Relaxed structures: IrCoAl2

Films of IrCoAl2 with (110) faces were cut to different thicknesses. Each has the bulk's composition, and bare surfaces. The in-plane lattice was held at the bulk's, and all atoms relaxed.

IrCoAl2 (P4/mmm), spin-polarized, relaxed in r2SCAN:
{"group": "P4/mmm", "cell": {"a": 2.934, "c": 11.559}, "sites": [["Al", "1a", 0, 0, 0], ["Al", "1b", 0, 0, 0.5], ["Al", "2g", 0, 0, 0.2348], ["Co", "2h", 0.5, 0.5, 0.1187], ["Ir", "2h", 0.5, 0.5, 0.3683]]}

IrCoAl2 (P4/mmm), spin-polarized, relaxed in PBEsol:
{"group": "P4/mmm", "cell": {"a": 2.925, "c": 11.562}, "sites": [["Al", "1a", 0, 0, 0], ["Al", "1b", 0, 0, 0.5], ["Al", "2g", 0, 0, 0.2348], ["Co", "2h", 0.5, 0.5, 0.1186], ["Ir", "2h", 0.5, 0.5, 0.3683]]}

The (110) surface of IrCoAl2 (P4/mmm), 4.1 Å film, spin-polarized, relaxed in r2SCAN:
16
Lattice="11.5597 0 0 0 4.1489 0 0 0 15.0681" pbc="T T F"
Al 5.78 2.074 6.348
Al 2.985 2.074 6.362
Al 8.575 2.074 6.362
Ir 4.322 0 6.516
Ir 7.238 0 6.516
Al 0 2.074 6.476
Co 1.494 0 6.658
Co 10.066 0 6.658
Co 1.494 2.074 8.411
Co 10.066 2.074 8.411
Al 0 0 8.592
Ir 4.322 2.074 8.552
Ir 7.238 2.074 8.552
Al 2.985 0 8.706
Al 5.78 0 8.72
Al 8.575 0 8.706

The (110) surface of IrCoAl2 (P4/mmm), 4.1 Å film, spin-polarized, relaxed in PBEsol:
16
Lattice="11.5618 0 0 0 4.1362 0 0 0 15.0681" pbc="T T F"
Al 0 2.068 6.395
Al 2.873 2.068 6.374
Al 5.781 2.068 6.365
Al 8.689 2.068 6.374
Ir 4.29 0 6.534
Ir 7.272 0 6.534
Co 1.411 0 6.713
Co 10.151 0 6.713
Co 1.411 2.068 8.355
Co 10.151 2.068 8.355
Ir 4.29 2.068 8.534
Ir 7.272 2.068 8.534
Al 0 0 8.673
Al 2.873 0 8.694
Al 5.781 0 8.703
Al 8.689 0 8.694

The (110) surface of IrCoAl2 (P4/mmm), 6.2 Å film, spin-polarized, relaxed in r2SCAN:
24
Lattice="11.5597 0 0 0 4.1489 0 0 0 17.1362" pbc="T T F"
Al 5.78 2.074 6.344
Al 2.819 2.074 6.432
Al 8.741 2.074 6.432
Ir 4.276 0 6.536
Ir 7.284 0 6.536
Co 1.394 0 6.566
Co 10.166 0 6.566
Al 0 2.074 6.569
Al 0 0 8.568
Al 2.779 0 8.568
Al 5.78 0 8.568
Al 8.781 0 8.568
Co 1.42 2.074 8.568
Ir 4.284 2.074 8.568
Ir 7.276 2.074 8.568
Co 10.139 2.074 8.568
Co 1.394 0 10.57
Ir 4.276 0 10.6
Ir 7.284 0 10.6
Co 10.166 0 10.57
Al 0 2.074 10.567
Al 2.819 2.074 10.705
Al 8.741 2.074 10.705
Al 5.78 2.074 10.792

The (110) surface of IrCoAl2 (P4/mmm), 6.2 Å film, spin-polarized, relaxed in PBEsol:
24
Lattice="11.5618 0 0 0 4.1362 0 0 0 17.1362" pbc="T T F"
Al 5.781 2.068 6.343
Al 2.781 2.068 6.423
Al 8.781 2.068 6.423
Ir 4.263 0 6.549
Ir 7.299 0 6.549
Al 0 2.068 6.515
Co 1.38 0 6.636
Co 10.182 0 6.636
Al 0 0 8.568
Al 2.773 0 8.568
Al 5.781 0 8.568
Al 8.789 0 8.568
Co 1.403 2.068 8.568
Ir 4.285 2.068 8.568
Ir 7.277 2.068 8.568
Co 10.158 2.068 8.568
Co 1.38 0 10.5
Co 10.182 0 10.5
Ir 4.263 0 10.588
Ir 7.299 0 10.588
Al 0 2.068 10.622
Al 2.781 2.068 10.713
Al 8.781 2.068 10.713
Al 5.781 2.068 10.793

The (110) surface of IrCoAl2 (P4/mmm), 8.3 Å film, spin-polarized, relaxed in r2SCAN:
32
Lattice="11.5597 0 0 0 4.1489 0 0 0 19.2043" pbc="T T F"
Al 5.78 2.074 6.342
Al 2.807 2.074 6.435
Al 8.753 2.074 6.435
Ir 4.262 0 6.524
Ir 7.298 0 6.524
Co 1.381 0 6.562
Co 10.179 0 6.562
Al 0 2.074 6.59
Al 2.762 0 8.54
Al 5.78 0 8.513
Al 8.798 0 8.54
Al 0 0 8.573
Co 1.406 2.074 8.614
Ir 4.28 2.074 8.596
Ir 7.28 2.074 8.596
Co 10.154 2.074 8.614
Co 1.406 0 10.591
Ir 4.28 0 10.608
Ir 7.28 0 10.608
Co 10.154 0 10.591
Al 0 2.074 10.631
Al 2.762 2.074 10.664
Al 5.78 2.074 10.692
Al 8.798 2.074 10.664
Al 0 0 12.614
Co 1.381 2.074 12.642
Co 10.179 2.074 12.642
Ir 4.262 2.074 12.681
Ir 7.298 2.074 12.681
Al 2.807 0 12.769
Al 8.753 0 12.769
Al 5.78 0 12.863

The (110) surface of IrCoAl2 (P4/mmm), 8.3 Å film, spin-polarized, relaxed in PBEsol:
32
Lattice="11.5618 0 0 0 4.1362 0 0 0 19.2043" pbc="T T F"
Al 5.781 2.068 6.313
Al 2.765 2.068 6.403
Al 8.797 2.068 6.403
Ir 4.247 0 6.546
Ir 7.314 0 6.546
Al 0 2.068 6.5
Co 1.361 0 6.66
Co 10.201 0 6.66
Al 5.781 0 8.526
Al 0 0 8.612
Al 2.76 0 8.57
Al 8.802 0 8.57
Co 1.394 2.068 8.595
Ir 4.278 2.068 8.585
Ir 7.283 2.068 8.585
Co 10.168 2.068 8.595
Co 1.394 0 10.609
Ir 4.278 0 10.619
Ir 7.283 0 10.619
Co 10.168 0 10.609
Al 0 2.068 10.592
Al 2.76 2.068 10.634
Al 8.802 2.068 10.634
Al 5.781 2.068 10.678
Co 1.361 2.068 12.544
Co 10.201 2.068 12.544
Al 0 0 12.704
Ir 4.247 2.068 12.659
Ir 7.314 2.068 12.659
Al 2.765 0 12.802
Al 8.797 0 12.802
Al 5.781 0 12.891

The (110) surface of IrCoAl2 (P4/mmm), 10.3 Å film, spin-polarized, relaxed in r2SCAN:
40
Lattice="11.5597 0 0 0 4.1489 0 0 0 21.2725" pbc="T T F"
Al 5.78 2.074 6.304
Al 2.806 2.074 6.42
Al 8.754 2.074 6.42
Ir 4.268 0 6.525
Ir 7.292 0 6.525
Co 1.386 0 6.588
Co 10.173 0 6.588
Al 0 2.074 6.578
Al 2.762 0 8.548
Al 5.78 0 8.508
Al 8.798 0 8.548
Al 0 0 8.587
Co 1.396 2.074 8.62
Ir 4.273 2.074 8.589
Ir 7.287 2.074 8.589
Co 10.164 2.074 8.62
Co 1.393 0 10.636
Ir 4.277 0 10.636
Ir 7.282 0 10.636
Co 10.167 0 10.636
Al 0 2.074 10.636
Al 2.75 2.074 10.636
Al 5.78 2.074 10.636
Al 8.81 2.074 10.636
Al 0 0 12.686
Al 2.762 0 12.724
Al 8.798 0 12.724
Co 1.396 2.074 12.652
Ir 4.273 2.074 12.683
Ir 7.287 2.074 12.683
Co 10.164 2.074 12.652
Al 5.78 0 12.765
Co 1.386 0 14.684
Ir 4.268 0 14.748
Ir 7.292 0 14.748
Co 10.173 0 14.684
Al 0 2.074 14.695
Al 2.806 2.074 14.853
Al 8.754 2.074 14.853
Al 5.78 2.074 14.969

The (110) surface of IrCoAl2 (P4/mmm), 10.3 Å film, spin-polarized, relaxed in PBEsol:
40
Lattice="11.5618 0 0 0 4.1362 0 0 0 21.2725" pbc="T T F"
Al 5.781 2.068 6.301
Al 2.754 2.068 6.396
Al 8.808 2.068 6.396
Ir 4.243 0 6.544
Ir 7.319 0 6.544
Al 0 2.068 6.503
Co 1.357 0 6.669
Co 10.205 0 6.669
Al 5.781 0 8.506
Al 0 0 8.618
Al 2.754 0 8.565
Al 8.807 0 8.565
Co 1.386 2.068 8.618
Ir 4.271 2.068 8.585
Ir 7.291 2.068 8.585
Co 10.176 2.068 8.618
Co 1.391 0 10.636
Ir 4.278 0 10.636
Ir 7.284 0 10.636
Co 10.17 0 10.636
Al 0 2.068 10.636
Al 2.749 2.068 10.636
Al 5.781 2.068 10.636
Al 8.813 2.068 10.636
Al 0 0 12.655
Al 2.754 0 12.708
Al 8.807 0 12.708
Co 1.386 2.068 12.654
Ir 4.271 2.068 12.688
Ir 7.291 2.068 12.688
Co 10.176 2.068 12.654
Al 5.781 0 12.766
Co 1.357 0 14.603
Co 10.205 0 14.603
Ir 4.243 0 14.729
Ir 7.319 0 14.729
Al 0 2.068 14.769
Al 2.754 2.068 14.876
Al 8.808 2.068 14.876
Al 5.781 2.068 14.971
